Relaxed structures: CaAg

Films of CaAg with (100) faces were cut to different thicknesses. Each has the bulk's composition, and bare surfaces. The in-plane lattice was held at the bulk's, and all atoms relaxed.

CaAg (Cmcm), relaxed in vdW-DF-C09 (SIESTA):
{"group": "Cmcm", "cell": {"a": 3.988, "b": 11.2, "c": 4.584}, "sites": [["Ag", "4c", 0, 0.4243, 0.25], ["Ca", "4c", 0, 0.1427, 0.25]]}

The (100) surface of CaAg (Cmcm), 4.1 Å film, relaxed in PBE (VASP):
8
Lattice="11.4121 0 0 0 4.666 0 0 0 15.0494" pbc="T T F"
Ca 7.459 1.167 6.434
Ca 3.953 3.5 6.434
Ag 10.581 1.167 6.853
Ag 0.831 3.5 6.853
Ag 4.875 1.167 8.196
Ag 6.537 3.5 8.196
Ca 1.753 1.167 8.616
Ca 9.659 3.5 8.616

The (100) surface of CaAg (Cmcm), 4.1 Å film, relaxed in vdW-DF-C09 (SIESTA):
8
Lattice="11.1989 0 0 0 4.5842 0 0 0 15.0494" pbc="T T F"
Ca 7.335 1.146 6.443
Ca 3.864 3.438 6.443
Ag 10.388 1.146 6.853
Ag 0.811 3.438 6.853
Ag 4.788 1.146 8.196
Ag 6.411 3.438 8.196
Ca 1.735 1.146 8.606
Ca 9.464 3.438 8.606

The (100) surface of CaAg (Cmcm), 6.1 Å film, relaxed in PBE (VASP):
12
Lattice="11.4121 0 0 0 4.666 0 0 0 17.0987" pbc="T T F"
Ag 10.576 1.167 6.496
Ag 0.836 3.5 6.496
Ca 7.405 1.167 6.634
Ca 4.007 3.5 6.634
Ca 1.556 1.167 8.549
Ag 4.832 1.167 8.549
Ag 6.58 3.5 8.549
Ca 9.856 3.5 8.549
Ca 7.405 1.167 10.465
Ca 4.007 3.5 10.465
Ag 10.576 1.167 10.603
Ag 0.836 3.5 10.603

The (100) surface of CaAg (Cmcm), 6.1 Å film, relaxed in vdW-DF-C09 (SIESTA):
12
Lattice="11.1989 0 0 0 4.5842 0 0 0 17.0987" pbc="T T F"
Ag 10.383 1.146 6.546
Ag 0.816 3.438 6.546
Ca 7.283 1.146 6.676
Ca 3.916 3.438 6.676
Ca 1.54 1.146 8.549
Ag 4.739 1.146 8.549
Ag 6.46 3.438 8.549
Ca 9.659 3.438 8.549
Ca 7.283 1.146 10.423
Ca 3.916 3.438 10.423
Ag 10.383 1.146 10.553
Ag 0.816 3.438 10.553

The (100) surface of CaAg (Cmcm), 8.2 Å film, relaxed in PBE (VASP):
16
Lattice="11.4121 0 0 0 4.666 0 0 0 19.1481" pbc="T T F"
Ca 7.443 1.167 6.608
Ag 10.597 1.167 6.636
Ag 0.815 3.5 6.636
Ca 3.969 3.5 6.608
Ag 4.843 1.167 8.393
Ag 6.569 3.5 8.393
Ca 1.595 1.167 8.632
Ca 9.817 3.5 8.632
Ca 7.301 1.167 10.516
Ca 4.111 3.5 10.516
Ag 10.549 1.167 10.755
Ag 0.863 3.5 10.755
Ca 1.737 1.167 12.54
Ag 4.891 1.167 12.512
Ag 6.521 3.5 12.512
Ca 9.675 3.5 12.54

The (100) surface of CaAg (Cmcm), 8.2 Å film, relaxed in r2SCAN (VASP):
16
Lattice="11.3239 0 0 0 4.6149 0 0 0 19.1481" pbc="T T F"
Ca 7.404 1.154 6.585
Ca 3.92 3.461 6.585
Ag 10.537 1.154 6.654
Ag 0.786 3.461 6.654
Ag 4.821 1.154 8.365
Ag 6.503 3.461 8.365
Ca 1.581 1.154 8.647
Ca 9.743 3.461 8.647
Ca 7.243 1.154 10.501
Ca 4.081 3.461 10.501
Ag 10.483 1.154 10.783
Ag 0.841 3.461 10.783
Ag 4.876 1.154 12.494
Ag 6.448 3.461 12.494
Ca 1.742 1.154 12.563
Ca 9.582 3.461 12.563

The (100) surface of CaAg (Cmcm), 8.2 Å film, relaxed in vdW-DF-C09 (SIESTA):
16
Lattice="11.1989 0 0 0 4.5842 0 0 0 19.1481" pbc="T T F"
Ca 7.305 1.146 6.674
Ag 10.397 1.146 6.727
Ag 0.802 3.438 6.727
Ca 3.894 3.438 6.674
Ag 4.75 1.146 8.446
Ag 6.449 3.438 8.446
Ca 1.586 1.146 8.664
Ca 9.613 3.438 8.664
Ca 7.186 1.146 10.484
Ca 4.013 3.438 10.484
Ag 10.349 1.146 10.702
Ag 0.85 3.438 10.702
Ag 4.798 1.146 12.421
Ag 6.401 3.438 12.421
Ca 1.706 1.146 12.474
Ca 9.493 3.438 12.474
